PrCo2Sn9 (P6/mmm)

The starting structure is that of EuCo2Al9 (P6/mmm), with Eu replaced by Pr, and Al replaced by Sn.

Method
VASP relaxed the atoms and the lattice in PBE, with PBE PAW potentials (Co, Sn_d, Pr_3), a 520 eV cutoff, Gaussian smearing of 0.1 eV and 4×4×7 k-points along the computed cell's own vectors. The spins are collinear and spin–orbit coupling is left out, so no moment has an orbital part. An atom's moment is the part within a sphere round it, so the atoms' moments needn't add up to the cell's. In a test, a search of spin orders like the one below ended with antiparallel spins for three in four known antiferromagnets, and with parallel ones for seven in eight ferromagnets.

Computing times, on virtual CPUs of a shared Intel Xeon server
Method | k-points | Work | Runs | Total CPU time
PBE (VASP) | 4×4×7 | 1 cell of 12 atoms, relaxed | 7 | 8 h
A total includes any relaxation, mostly from another method's geometry, and further runs for band edges, spin states, other properties or references, whose cells and meshes can differ.

A machine-learned potential finds that the relaxed structure, once disturbed, distorts and gains about 137 meV per atom or more. The 4f electrons of Pr are frozen in the core, as in Pr³⁺, so no computed moment includes theirs. By Hund's rules the free ion has 3.2 μB, from spin and orbit together, and a crystal's field can lower that. The PBE formation energy is against the pure elements, each relaxed by the same method, and has no fitted corrections. In a test on known compounds, such values lay typically 0.05 eV per atom from measured enthalpies, and over 0.18 in one case of ten.

Structure
The crystal is hexagonal, P6/mmm (No. 191), with a = 9.173 Å, c = 4.105 Å. These and the sites are of the conventional cell, and the computed one has 12 atoms.

Element | Site | Position | Spin moment in PBE, without the 4f electrons of Pr (μB)
Co | 2c | 1/3, 2/3, 0 | 0.01
Sn | 6m | 0.2052, 0.4105, 1/2 | 0.00
Sn | 3f | 0, 1/2, 0 | 0.00
Pr | 1a | 0, 0, 0 | 0.00

Results
Property | Method and value
Net spin moment of the 12-atom cell, without the 4f electrons of Pr | PBE gives 0.03 μB
Formation energy | PBE gives 0.060 eV/atom
Volume | PBE gives 24.93 Å³ per atom

In PBE the state given has no atom with a moment of 0.1 μB or more, and no gap or one of under 0.1 eV. Its spins started with sizes of 2.5 μB on Co. The crystal was first relaxed from a start with parallel spins, and two other patterns of signs were then tried at that geometry. The first state is the one given. The nearest other had no atom with a moment of 0.1 μB or more, with a net moment of 0.00 μB for this cell, and lay within 1 meV per atom of Co of it, above or below. So small a difference leaves the true order open. The relaxation kept the symmetry of the atoms and their starting spins. Any distortions of under 0.02 Å were then averaged out.

As the formation energy is positive, the crystal is unstable against its elements in this method.